Relaxed structures: Co2PtNi4

Films of Co2PtNi4 with (010) faces were cut to different thicknesses. Each has the bulk's composition, and bare surfaces. Indices refer to the conventional cell of the ordered crystal (Imm2). The in-plane lattice was held at the bulk's, and all atoms relaxed.

The (010) surface of Co2PtNi4 (Imm2), 3.5 Å film, spin-polarized, relaxed in PBEsol:
14
Lattice="17.6322 0 0 0 2.5392 0 0 0 14.7485" pbc="T T F"
Pt 1.226 1.27 6.442
Ni 3.818 1.27 6.464
Ni 6.315 1.27 6.5
Ni 8.762 1.27 6.574
Co 11.455 1.27 6.676
Ni 13.854 1.27 6.708
Co 16.283 1.27 6.65
Ni 5.038 0 8.04
Co 2.639 0 8.073
Co 7.467 0 8.098
Ni 15.131 0 8.248
Ni 17.578 0 8.174
Pt 10.042 0 8.306
Ni 12.634 0 8.284

The (010) surface of Co2PtNi4 (Imm2), 5.2 Å film, spin-polarized, relaxed in PBEsol:
21
Lattice="17.6322 0 0 0 2.5392 0 0 0 16.497" pbc="T T F"
Pt 1.23 1.27 6.429
Co 11.503 1.27 6.533
Ni 3.794 1.27 6.621
Ni 6.276 1.27 6.633
Ni 8.698 1.27 6.556
Ni 13.895 1.27 6.57
Co 16.313 1.27 6.574
Co 2.539 0 8.249
Ni 5.021 0 8.249
Co 7.516 0 8.249
Pt 10.115 0 8.249
Ni 12.674 0 8.249
Ni 15.128 0 8.249
Ni 17.543 0 8.249
Ni 3.794 1.27 9.876
Ni 6.276 1.27 9.864
Ni 8.698 1.27 9.941
Ni 13.895 1.27 9.927
Co 16.313 1.27 9.923
Co 11.503 1.27 9.964
Pt 1.23 1.27 10.068

The (010) surface of Co2PtNi4 (Imm2), 7.0 Å film, spin-polarized, relaxed in PBEsol:
28
Lattice="17.6322 0 0 0 2.5392 0 0 0 18.2455" pbc="T T F"
Ni 8.606 1.27 6.447
Pt 1.218 1.27 6.502
Co 11.62 1.27 6.472
Ni 3.772 1.27 6.636
Ni 6.228 1.27 6.597
Ni 13.949 1.27 6.64
Co 16.32 1.27 6.677
Pt 10.105 0 8.033
Ni 5.017 0 8.226
Co 7.508 0 8.165
Co 2.545 0 8.273
Ni 12.656 0 8.259
Ni 15.135 0 8.334
Ni 17.563 0 8.329
Ni 6.319 1.27 9.911
Ni 8.747 1.27 9.916
Ni 3.839 1.27 9.986
Co 11.361 1.27 9.972
Ni 13.833 1.27 10.019
Co 16.324 1.27 10.08
Pt 1.289 1.27 10.213
Ni 5.133 0 11.606
Co 7.503 0 11.569
Ni 12.589 0 11.61
Ni 15.044 0 11.649
Pt 10.034 0 11.744
Co 2.804 0 11.774
Ni 17.422 0 11.799

The (010) surface of Co2PtNi4 (Imm2), 8.7 Å film, spin-polarized, relaxed in PBEsol:
35
Lattice="17.6322 0 0 0 2.5392 0 0 0 19.9941" pbc="T T F"
Pt 1.242 1.27 6.426
Ni 8.632 1.27 6.539
Co 11.554 1.27 6.524
Ni 3.833 1.27 6.605
Ni 13.902 1.27 6.611
Co 16.285 1.27 6.585
Ni 6.262 1.27 6.66
Co 2.585 0 8.198
Pt 10.099 0 8.152
Ni 17.532 0 8.205
Ni 5.025 0 8.269
Co 7.504 0 8.264
Ni 12.659 0 8.271
Ni 15.124 0 8.282
Pt 1.265 1.27 9.997
Ni 3.81 1.27 9.997
Ni 6.286 1.27 9.997
Ni 8.735 1.27 9.997
Co 11.409 1.27 9.997
Ni 13.872 1.27 9.997
Co 16.341 1.27 9.997
Ni 5.025 0 11.725
Co 7.504 0 11.73
Ni 12.659 0 11.723
Ni 15.124 0 11.712
Co 2.585 0 11.796
Pt 10.099 0 11.842
Ni 17.532 0 11.79
Ni 6.262 1.27 13.334
Ni 3.833 1.27 13.389
Ni 13.902 1.27 13.383
Co 16.285 1.27 13.409
Ni 8.632 1.27 13.455
Co 11.554 1.27 13.47
Pt 1.242 1.27 13.568
